Crystal record: ScSnGe2 (Cmcm)

This crystal was derived from EuGe3 (P63/mmc) by replacing Eu by Sc, then replacing 33.3% of the Ge by Sn in an ordered pattern.

Method
Structure relaxed by r2SCAN in the program VASP. Relaxed separately: PBEsol (VASP) and the machine-learned potential PET-MAD-S 1.6.

Computing times, on virtual CPUs of a shared Intel Xeon server
Method | k-points | One run
r2SCAN (VASP) | 8×8×8 | not given
r2SCAN (GPAW) | 8×8×8 | 5.5 min on 8 CPUs
PBEsol (VASP) | 8×8×8 | not given
MVS (VASP) | 8×8×8 | not given
PET-MAD-S 1.6 | n/a | under 1 s on 1 CPU
One run is the wall time to compute the 8-atom cell from scratch, at fixed geometry with those k-points, plus any analysis of its bands, orbitals and charges, which differs between methods.

A machine-learned potential finds that this structure, once disturbed, distorts and gains at least 21 meV per atom. The density of states is a broadened average over interpolated bands, and can be 20% or more from the value at the Fermi level itself.

Structure
{"space_group": "Cmcm (No. 63)", "abc_angstrom": [5.962, 10.116, 5.459], "angles": [90, 90, 90], "sites": [["Sn", "4c", 0, 0.1351, 0.75], ["Ge", "8g", 0.278, 0.1083, 0.25], ["Sc", "4c", 0, 0.3494, 0.25]]}

Stability
At 0 K, PET-MAD-S 1.6 finds it unstable, with imaginary vibration at the zone centre (down to 74i cm⁻¹).

Properties
Property | r2SCAN | PBEsol | PET-MAD-S 1.6
Formation energy (eV/atom) | −0.201 | −0.329 | −0.194
Volume per atom (Å³) | 20.58 | 19.89 | 20.73
Density of states within 0.4 eV of E_F (states/eV per atom) | 0.47 | 0.51 | n/a

It has no band gap in r2SCAN, and the states at the Fermi level are mainly Sc d and Ge p.